Relaxed structures: ScIn3N4

A uniaxial stress strained ScIn3N4 along [111]. Positive strain is tensile. The atoms and the rest of the lattice relaxed, so that the only stress is the imposed one.

ScIn3N4 (Pm-3m), relaxed in LDA (CP2K):
{"group": "Pm-3m", "cell": {"a": 4.587}, "sites": [["In", "3d", 0, 0, 0.5], ["N", "1a", 0, 0, 0], ["N", "3c", 0, 0.5, 0.5], ["Sc", "1b", 0.5, 0.5, 0.5]]}

ScIn3N4 (Pm-3m), -2.4% uniaxial strain along [111], relaxed in PBE (VASP):
{"group": "R-3m", "cell": {"a": 6.636, "c": 7.891}, "sites": [["In", "9d", 0, 0.5, 0.5], ["N", "3a", 0, 0, 0], ["N", "9e", 0, 0.5, 0], ["Sc", "3b", 0, 0, 0.5]]}

ScIn3N4 (Pm-3m), -1.2% uniaxial strain along [111], relaxed in PBE (VASP):
{"group": "R-3m", "cell": {"a": 6.618, "c": 7.988}, "sites": [["In", "9d", 0, 0.5, 0.5], ["N", "3a", 0, 0, 0], ["N", "9e", 0, 0.5, 0], ["Sc", "3b", 0, 0, 0.5]]}

ScIn3N4 (Pm-3m), +1.2% uniaxial strain along [111], relaxed in PBE (VASP):
{"group": "R-3m", "cell": {"a": 6.586, "c": 8.182}, "sites": [["In", "9e", 0, 0.5, 0], ["N", "3b", 0, 0, 0.5], ["N", "9d", 0, 0.5, 0.5], ["Sc", "3a", 0, 0, 0]]}

ScIn3N4 (Pm-3m), +2.4% uniaxial strain along [111], relaxed in PBE (VASP):
{"group": "R-3m", "cell": {"a": 6.572, "c": 8.279}, "sites": [["In", "9e", 0, 0.5, 0], ["N", "3b", 0, 0, 0.5], ["N", "9d", 0, 0.5, 0.5], ["Sc", "3a", 0, 0, 0]]}

ScIn3N4 (Pm-3m), +2.4% uniaxial strain along [111], relaxed in LDA (CP2K):
{"group": "R-3m", "cell": {"a": 6.453, "c": 8.135}, "sites": [["In", "9e", 0, 0.5, 0], ["N", "3b", 0, 0, 0.5], ["N", "9d", 0, 0.5, 0.5], ["Sc", "3a", 0, 0, 0]]}

ScIn3N4 (Pm-3m), +2.4% uniaxial strain along [111], other dimensions held, relaxed in PBE (VASP):
{"group": "R-3m", "cell": {"a": 6.602, "c": 8.279}, "sites": [["In", "9e", 0, 0.5, 0], ["N", "3b", 0, 0, 0.5], ["N", "9d", 0, 0.5, 0.5], ["Sc", "3a", 0, 0, 0]]}
